Relaxed structures: La2Pt4CuSi3

In La2Pt4CuSi3, one Pt atom in 12 (site 1 of 3) was replaced by Zn or Ru. All runs used one cell of 30 atoms, in which the atoms and the lattice relaxed.

La2Pt4CuSi3 (C222), relaxed in HSE06:
{"group": "C222", "cell": {"a": 5.945, "b": 6.166, "c": 9.92}, "sites": [["Cu", "2c", 0, 0.5, 0.5], ["La", "4k", 0.25, 0.25, 0.2596], ["Pt", "2a", 0, 0, 0], ["Pt", "2b", 0, 0.5, 0], ["Pt", "4k", 0.25, 0.25, 0.6302], ["Si", "2d", 0, 0, 0.5], ["Si", "4k", 0.25, 0.25, 0.8711]]}

La2Pt4CuSi3 (C222), relaxed in HISS:
{"group": "C222", "cell": {"a": 5.931, "b": 6.167, "c": 9.888}, "sites": [["Cu", "2c", 0, 0.5, 0.5], ["La", "4k", 0.25, 0.25, 0.2598], ["Pt", "2a", 0, 0, 0], ["Pt", "2b", 0, 0.5, 0], ["Pt", "4k", 0.25, 0.25, 0.6302], ["Si", "2d", 0, 0, 0.5], ["Si", "4k", 0.25, 0.25, 0.8714]]}

Zn substituting for Pt (site 1 of 3) in La2Pt4CuSi3 (C222), 1 in 12, relaxed in r2SCAN:
{"group": "C222", "cell": {"a": 6.065, "b": 18.085, "c": 9.992}, "sites": [["Cu", "2c", 0, 0.5, 0.5], ["Cu", "4h", 0, 0.1674, 0.5], ["La", "4k", 0.25, 0.25, 0.741], ["La", "8l", 0.2482, 0.0825, 0.2576], ["Pt", "2b", 0, 0.5, 0], ["Pt", "4g", 0, 0.1692, 0], ["Pt", "4g", 0, 0.3354, 0], ["Pt", "4k", 0.25, 0.25, 0.3693], ["Pt", "8l", 0.2498, 0.4163, 0.6277], ["Si", "2d", 0, 0, 0.5], ["Si", "4h", 0, 0.3331, 0.5], ["Si", "4k", 0.25, 0.25, 0.1294], ["Si", "8l", 0.249, 0.4158, 0.8675], ["Zn", "2a", 0, 0, 0]]}

Zn substituting for Pt (site 1 of 3) in La2Pt4CuSi3 (C222), 1 in 12, relaxed in PBEsol:
{"group": "C222", "cell": {"a": 6.008, "b": 17.928, "c": 9.953}, "sites": [["Cu", "2c", 0, 0.5, 0.5], ["Cu", "4h", 0, 0.167, 0.5], ["La", "4k", 0.25, 0.25, 0.7403], ["La", "8l", 0.2483, 0.0825, 0.2578], ["Pt", "2b", 0, 0.5, 0], ["Pt", "4g", 0, 0.1696, 0], ["Pt", "4g", 0, 0.3354, 0], ["Pt", "4k", 0.25, 0.25, 0.3697], ["Pt", "8l", 0.2496, 0.4164, 0.6286], ["Si", "2d", 0, 0, 0.5], ["Si", "4h", 0, 0.3333, 0.5], ["Si", "4k", 0.25, 0.25, 0.1311], ["Si", "8l", 0.25, 0.4158, 0.8673], ["Zn", "2a", 0, 0, 0]]}

Zn substituting for Pt (site 1 of 3) in La2Pt4CuSi3 (C222), 1 in 12, relaxed in HSE06:
{"group": "C222", "cell": {"a": 6.058, "b": 18.01, "c": 10.006}, "sites": [["Cu", "2c", 0, 0.5, 0.5], ["Cu", "4h", 0, 0.1674, 0.5], ["La", "4k", 0.25, 0.25, 0.7408], ["La", "8l", 0.2481, 0.0826, 0.2574], ["Pt", "2b", 0, 0.5, 0], ["Pt", "4g", 0, 0.1712, 0], ["Pt", "4g", 0, 0.3361, 0], ["Pt", "4k", 0.25, 0.25, 0.3689], ["Pt", "8l", 0.2497, 0.0837, 0.6282], ["Si", "2d", 0, 0, 0.5], ["Si", "4h", 0, 0.3333, 0.5], ["Si", "4k", 0.25, 0.25, 0.1307], ["Si", "8l", 0.2484, 0.4152, 0.8664], ["Zn", "2a", 0, 0, 0]]}

Ru substituting for Pt (site 1 of 3) in La2Pt4CuSi3 (C222), 1 in 12, relaxed in r2SCAN:
{"group": "C222", "cell": {"a": 5.957, "b": 18.425, "c": 9.947}, "sites": [["Cu", "2c", 0, 0.5, 0.5], ["Cu", "4h", 0, 0.1657, 0.5], ["La", "4k", 0.25, 0.25, 0.7398], ["La", "8l", 0.2492, 0.0827, 0.2585], ["Pt", "2b", 0, 0.5, 0], ["Pt", "4g", 0, 0.1616, 0], ["Pt", "4g", 0, 0.3257, 0], ["Pt", "4k", 0.25, 0.25, 0.3719], ["Pt", "8l", 0.2499, 0.417, 0.6318], ["Ru", "2a", 0, 0, 0], ["Si", "2d", 0, 0, 0.5], ["Si", "4h", 0, 0.334, 0.5], ["Si", "4k", 0.25, 0.25, 0.1316], ["Si", "8l", 0.2482, 0.418, 0.8748]]}

Ru substituting for Pt (site 1 of 3) in La2Pt4CuSi3 (C222), 1 in 12, relaxed in PBEsol:
{"group": "C222", "cell": {"a": 5.906, "b": 18.267, "c": 9.9}, "sites": [["Cu", "2c", 0, 0.5, 0.5], ["Cu", "4h", 0, 0.1651, 0.5], ["La", "4k", 0.25, 0.25, 0.7393], ["La", "8l", 0.2487, 0.0827, 0.2583], ["Pt", "2b", 0, 0.5, 0], ["Pt", "4g", 0, 0.1625, 0], ["Pt", "4g", 0, 0.3263, 0], ["Pt", "4k", 0.25, 0.25, 0.3726], ["Pt", "8l", 0.2496, 0.4172, 0.6325], ["Ru", "2a", 0, 0, 0], ["Si", "2d", 0, 0, 0.5], ["Si", "4h", 0, 0.3344, 0.5], ["Si", "4k", 0.25, 0.25, 0.1328], ["Si", "8l", 0.2479, 0.4177, 0.8743]]}

Ru substituting for Pt (site 1 of 3) in La2Pt4CuSi3 (C222), 1 in 12, relaxed in HSE06:
{"group": "C222", "cell": {"a": 5.947, "b": 18.385, "c": 9.928}, "sites": [["Cu", "2c", 0, 0.5, 0.5], ["Cu", "4h", 0, 0.1649, 0.5], ["La", "4k", 0.25, 0.25, 0.7389], ["La", "8l", 0.2494, 0.0826, 0.2581], ["Pt", "2b", 0, 0.5, 0], ["Pt", "4g", 0, 0.1614, 0], ["Pt", "4g", 0, 0.3242, 0], ["Pt", "4k", 0.25, 0.25, 0.3727], ["Pt", "8l", 0.2496, 0.4172, 0.6334], ["Ru", "2a", 0, 0, 0], ["Si", "2d", 0, 0, 0.5], ["Si", "4h", 0, 0.3345, 0.5], ["Si", "4k", 0.25, 0.25, 0.1333], ["Si", "8l", 0.248, 0.418, 0.8757]]}

Ru substituting for Pt (site 1 of 3) in La2Pt4CuSi3 (C222), 1 in 12, relaxed in HISS:
{"group": "C222", "cell": {"a": 5.944, "b": 18.347, "c": 9.896}, "sites": [["Cu", "2c", 0, 0.5, 0.5], ["Cu", "4h", 0, 0.1644, 0.5], ["La", "4k", 0.25, 0.25, 0.7383], ["La", "8l", 0.2495, 0.0826, 0.2579], ["Pt", "2b", 0, 0.5, 0], ["Pt", "4g", 0, 0.1615, 0], ["Pt", "4g", 0, 0.3233, 0], ["Pt", "4k", 0.25, 0.25, 0.3737], ["Pt", "8l", 0.2494, 0.4173, 0.6339], ["Ru", "2a", 0, 0, 0], ["Si", "2d", 0, 0, 0.5], ["Si", "4h", 0, 0.3348, 0.5], ["Si", "4k", 0.25, 0.25, 0.1342], ["Si", "8l", 0.2477, 0.4179, 0.8764]]}
